TaNbS4 (Cm)

The starting structure is that of NbS2 (R3m), with 1/2 of the Nb replaced by Ta in one ordered arrangement.

How was it computed?
Structure relaxed by PBE+D3(BJ) in the program VASP.

Computing times, on virtual CPUs of a shared server
Method | k-points | One run
PBE+D3(BJ) (VASP) | 11×7×11 | 4.9 min on 2 CPUs
One run is the wall time to compute the 6-atom cell from scratch, at fixed geometry with those k-points, plus any analysis of its bands, orbitals and charges, which differs between methods.

The density of states is a broadened average over interpolated bands, and can be 20% or more from the value at the Fermi level itself. The formation energy's elemental references include the S8 molecule.

Where are the atoms?
The crystal is monoclinic (Cm). Its primitive cell in POSCAR format:
TaNbS4
1.0
0 3.2979 0
-0.8692 0 5.6583
5.9996 -1.649 -0.0506
S Nb Ta
4 1 1
Direct
0.1335 0.3781 0.2671
0.867 0.2886 0.7341
0.6311 0.8771 0.2622
0.3692 0.7894 0.7384
0.5006 0.4955 0.0012
0.0005 0.0054 0.001

What does the calculation predict?
Property | PBE+D3(BJ)
Formation energy (eV/atom) | −1.169
Volume per atom (Å³) | 18.64
Density of states at E_F (states/eV per atom) | 0.75

It has no band gap in PBE+D3(BJ), and the states at the Fermi level are mainly Nb d, Ta d and S p.

What has been measured?
A sample of this composition has been made, with a cell that fits R3m (Hotje et al., 2005).